Relaxed structures: ZrNiAuSi2

Superlattices of ZrNiAuSi2 and HfNiAuSi2 were built with (001) interfaces. Each has n planes of Zr and then n of Hf, and n was varied. Each stands free: its atoms and lattice relaxed, so the two kinds of layer share one in-plane lattice. The two pure crystals are given unstrained, in the same structure.

HfZrNi2Au2Si4 (P-4m2), 1 + 1 superlattice, relaxed in PBEsol:
{"group": "P-4m2", "cell": {"a": 3.808, "c": 10.325}, "sites": [["Au", "2g", 0, 0.5, 0.7497], ["Hf", "1a", 0, 0, 0], ["Ni", "2g", 0, 0.5, 0.2462], ["Si", "2e", 0, 0, 0.3902], ["Si", "2f", 0.5, 0.5, 0.1092], ["Zr", "1c", 0.5, 0.5, 0.5]]}

HfZrNi2Au2Si4 (P-4m2), 1 + 1 superlattice, relaxed in HSE06:
{"group": "P-4m2", "cell": {"a": 3.836, "c": 10.29}, "sites": [["Au", "2g", 0, 0.5, 0.7494], ["Hf", "1a", 0, 0, 0], ["Ni", "2g", 0, 0.5, 0.2454], ["Si", "2e", 0, 0, 0.3898], ["Si", "2f", 0.5, 0.5, 0.1098], ["Zr", "1c", 0.5, 0.5, 0.5]]}

HfZrNi2Au2Si4 (P-4m2), 2 + 2 superlattice, relaxed in r2SCAN:
{"group": "P-4m2", "cell": {"a": 3.832, "c": 20.659}, "sites": [["Au", "1a", 0, 0, 0], ["Au", "1d", 0, 0, 0.5], ["Au", "2f", 0.5, 0.5, 0.2501], ["Hf", "2g", 0, 0.5, 0.1248], ["Ni", "1b", 0.5, 0.5, 0], ["Ni", "1c", 0.5, 0.5, 0.5], ["Ni", "2e", 0, 0, 0.2463], ["Si", "2g", 0, 0.5, 0.3198], ["Si", "2g", 0, 0.5, 0.4298], ["Si", "2g", 0, 0.5, 0.8207], ["Si", "2g", 0, 0.5, 0.9299], ["Zr", "2g", 0, 0.5, 0.6253]]}

HfZrNi2Au2Si4 (P-4m2), 2 + 2 superlattice, relaxed in PBEsol:
{"group": "P-4m2", "cell": {"a": 3.808, "c": 20.654}, "sites": [["Au", "1a", 0, 0, 0], ["Au", "1d", 0, 0, 0.5], ["Au", "2f", 0.5, 0.5, 0.2501], ["Hf", "2g", 0, 0.5, 0.1248], ["Ni", "1b", 0.5, 0.5, 0], ["Ni", "1c", 0.5, 0.5, 0.5], ["Ni", "2e", 0, 0, 0.2472], ["Si", "2g", 0, 0.5, 0.32], ["Si", "2g", 0, 0.5, 0.4297], ["Si", "2g", 0, 0.5, 0.8207], ["Si", "2g", 0, 0.5, 0.9297], ["Zr", "2g", 0, 0.5, 0.6252]]}

HfZrNi2Au2Si4 (P-4m2), 2 + 2 superlattice, relaxed in HSE06:
{"group": "P-4m2", "cell": {"a": 3.84, "c": 20.548}, "sites": [["Au", "1a", 0, 0, 0], ["Au", "1d", 0, 0, 0.5], ["Au", "2f", 0.5, 0.5, 0.2503], ["Hf", "2g", 0, 0.5, 0.1248], ["Ni", "1b", 0.5, 0.5, 0], ["Ni", "1c", 0.5, 0.5, 0.5], ["Ni", "2e", 0, 0, 0.2464], ["Si", "2g", 0, 0.5, 0.3198], ["Si", "2g", 0, 0.5, 0.4301], ["Si", "2g", 0, 0.5, 0.8203], ["Si", "2g", 0, 0.5, 0.9301], ["Zr", "2g", 0, 0.5, 0.6253]]}

HfNiAuSi2 (I-4m2), relaxed in PBEsol:
{"group": "I-4m2", "cell": {"a": 3.798, "c": 10.323}, "sites": [["Au", "2c", 0, 0.5, 0.25], ["Hf", "2a", 0, 0, 0], ["Ni", "2d", 0, 0.5, 0.75], ["Si", "4e", 0, 0, 0.3909]]}

HfNiAuSi2 (I-4m2), relaxed in HSE06:
{"group": "I-4m2", "cell": {"a": 3.834, "c": 10.26}, "sites": [["Au", "2c", 0, 0.5, 0.25], ["Hf", "2a", 0, 0, 0], ["Ni", "2d", 0, 0.5, 0.75], ["Si", "4e", 0, 0, 0.39]]}
